Computed properties of Au2In4AgSn3 (Amm2)

This crystal was built from AuIn2Sn2 (Fmm2; itself made from In by substitution) by replacing 25% of the Sn by Ag in an ordered pattern.

We optimised the atoms and lattice with plane-wave PBEsol in VASP, keeping the symmetry. For comparison we relaxed it with the machine-learned potential PET-OMAD-S.

Computing times, on virtual CPUs of a shared server
Method | k-points | Work | Runs | Total CPU time
PBEsol (VASP) | 7×7×7 | 5 cells of 10 atoms, relaxed | 54 | 9.6 h
PET-OMAD-S | n/a | 5 cells of 10 atoms, relaxed, some with phonons | 158 | 1.4 min
This crystal was computed as one of a series. A total includes any relaxation, mostly from another method's geometry, and further runs for band edges, spin states, other properties or references, whose cells and meshes can differ.

A machine-learned potential finds that this structure, once disturbed, distorts and gains at least 33 meV per atom. In a related crystal, the density of states within 0.4 eV of E_F still moved on a denser k-mesh. The density of states is a broadened average over interpolated bands, and can be 20% or more from the value at the Fermi level itself.

The crystal is orthorhombic (Amm2). Its primitive cell in extended XYZ format, in Å:
10
Lattice="-4.6132 0 0 0 4.5885 0 0 -2.2942 -10.7508" pbc="T T T"
In 0 2.294 -10.466
In -2.307 0 -10.47
In -2.307 0 -2.147
In 0 2.294 -2.167
Ag 0 0 -4.262
Sn -2.307 2.294 -4.393
Sn -2.307 0 -6.685
Sn 0 2.294 -6.68
Au 0 0 -8.611
Au -2.307 2.294 -8.623

At 0 K, PET-OMAD-S finds a vibration that is very soft or unstable.

Property | PBEsol | PET-OMAD-S
Formation energy (eV/atom) | −0.020 | −0.015
Volume per atom (Å³) | 22.76 | 22.78
Density of states within 0.4 eV of E_F (states/eV per atom) | 0.41 | n/a

It has no band gap in PBEsol.